Computed properties of HfWCN (P31m)

This crystal was modelled from HfWN2 (P-6m2; itself made from NbN by substitution) by replacing 50% of the N by C in an ordered pattern.

How was it computed?
Structure relaxed by LDA in a DFT program. Relaxed separately: the machine-learned potential PET-OMAD-S and r2SCAN.

Computing times, on virtual CPUs of a shared Intel Xeon (Granite Rapids) server
Method | k-points | One run
LDA | 8×8×6 | 2.4 min on 1 CPU
r2SCAN | 8×8×6 | 74 s on 1 CPU
PET-OMAD-S | n/a | under 1 s on 1 CPU
One run is the wall time to compute the 12-atom cell from scratch, at fixed geometry with those k-points, plus any analysis of its bands, orbitals and charges, which differs between methods.

The density of states is a broadened average over interpolated bands, and can be 20% or more from the value at the Fermi level itself. The formation energy's elemental references include diamond-cubic C.

Where are the atoms?
data_HfWCN
_symmetry_space_group_name_H-M 'P31m'
_symmetry_Int_Tables_number 157
_cell_length_a 5.11
_cell_length_b 5.11
_cell_length_c 5.725
_cell_angle_alpha 90
_cell_angle_beta 90
_cell_angle_gamma 120
loop_
_atom_site_label
_atom_site_fract_x
_atom_site_fract_y
_atom_site_fract_z
C1 0.3333 0.6667 0.731
N1 0 0 0.7308
N2 0.3333 0.6667 0.2681
C2 0 0 0.2687
Hf1 0 0.3335 0.9999
W1 0 0.3336 0.5008

What is known of its stability?
At 0 K, PET-OMAD-S finds no imaginary vibration in a supercell of 48 atoms. Its LDA energy of mixing from HfWN2 and HfWC2 in the P-6m2 structure is −81 meV/atom.

What does the calculation predict?
Property | Method and value
Formation energy (eV/atom) | LDA gives −0.807, PET-OMAD-S gives −0.728, r2SCAN gives −0.675
Volume per atom (Å³) | LDA gives 10.79, PET-OMAD-S gives 11.04, r2SCAN gives 11.18
Bulk modulus (GPa) | PET-OMAD-S gives 284
Density of states within 0.4 eV of E_F (states/eV per atom) | LDA gives 0.37, r2SCAN gives 0.39

It has no band gap in LDA.